Relaxed structures: PdNiGeSi

Films of PdNiGeSi with (100) faces were cut to different thicknesses. Each has the bulk's composition, and bare surfaces. Indices refer to the conventional cell of the ordered crystal (Pmn21). The in-plane lattice was held at the bulk's, and all atoms relaxed.

PdNiGeSi (Pmn21), relaxed in PBE:
{"group": "Pmn2_1", "cell": {"a": 3.343, "b": 5.724, "c": 6.042}, "sites": [["Ge", "2a", 0, 0.4428, 0.0703], ["Ni", "2a", 0, 0.2382, 0.6933], ["Pd", "2a", 0, 0.7761, 0.8141], ["Si", "2a", 0, 0.9226, 0.4222]]}

The (100) surface of PdNiGeSi (Pmn21), 5.0 Å film, relaxed in PBE:
12
Lattice="5.7234 0 0 0 6.0412 0 0 0 16.346" pbc="T T F"
Ge 2.437 2.771 6.538
Pd 4.459 4.158 6.504
Si 5.357 0.338 6.679
Ni 1.384 4.872 6.866
Pd 1.389 1.174 8.173
Ni 4.317 1.817 8.173
Si 0.285 3.395 8.173
Ge 3.249 5.583 8.173
Ni 1.384 4.872 9.48
Si 5.357 0.338 9.667
Ge 2.437 2.771 9.808
Pd 4.459 4.158 9.842

The (100) surface of PdNiGeSi (Pmn21), 6.7 Å film, relaxed in PBE:
16
Lattice="5.7234 0 0 0 6.0412 0 0 0 18.019" pbc="T T F"
Ge 2.441 2.729 6.509
Pd 4.44 4.147 6.565
Si 5.325 0.336 6.715
Ni 1.375 4.883 6.832
Ge 3.193 5.638 8.113
Pd 1.334 1.174 8.195
Ni 4.341 1.83 8.199
Si 0.36 3.428 8.161
Pd 4.389 4.194 9.824
Ni 1.383 4.851 9.82
Si 5.363 0.407 9.858
Ge 2.53 2.617 9.906
Ni 4.348 1.862 11.187
Si 0.399 3.356 11.304
Pd 1.283 1.127 11.454
Ge 3.282 5.75 11.51

The (100) surface of PdNiGeSi (Pmn21), 8.4 Å film, relaxed in PBE:
20
Lattice="5.7234 0 0 0 6.0412 0 0 0 19.692" pbc="T T F"
Ge 2.429 2.713 6.459
Pd 4.438 4.141 6.598
Si 5.341 0.327 6.69
Ni 1.394 4.886 6.804
Ge 3.195 5.626 8.132
Pd 1.335 1.165 8.196
Ni 4.352 1.825 8.173
Si 0.398 3.442 8.169
Si 5.308 0.469 9.846
Ge 2.53 2.651 9.846
Pd 4.437 4.168 9.846
Ni 1.367 4.873 9.846
Pd 1.335 1.165 11.496
Ni 4.352 1.825 11.519
Si 0.398 3.442 11.523
Ge 3.195 5.626 11.56
Ni 1.394 4.886 12.887
Si 5.341 0.327 13.002
Pd 4.438 4.141 13.094
Ge 2.429 2.713 13.233

The (100) surface of PdNiGeSi (Pmn21), 10.0 Å film, relaxed in PBE:
24
Lattice="5.7234 0 0 0 6.0412 0 0 0 21.365" pbc="T T F"
Ge 2.401 2.716 6.463
Pd 4.419 4.142 6.572
Si 5.336 0.332 6.675
Ni 1.379 4.889 6.842
Ni 4.33 1.824 8.149
Ge 3.203 5.618 8.141
Pd 1.325 1.163 8.218
Si 0.358 3.429 8.156
Si 5.268 0.481 9.846
Ni 1.361 4.868 9.817
Ge 2.539 2.632 9.851
Pd 4.442 4.156 9.882
Pd 1.282 1.135 11.483
Ni 4.363 1.847 11.548
Si 0.456 3.501 11.519
Ge 3.184 5.652 11.514
Pd 4.399 4.184 13.147
Si 5.366 0.408 13.209
Ge 2.521 2.597 13.224
Ni 1.393 4.845 13.216
Ni 4.344 1.868 14.523
Si 0.387 3.353 14.69
Pd 1.304 1.121 14.793
Ge 3.322 5.737 14.902
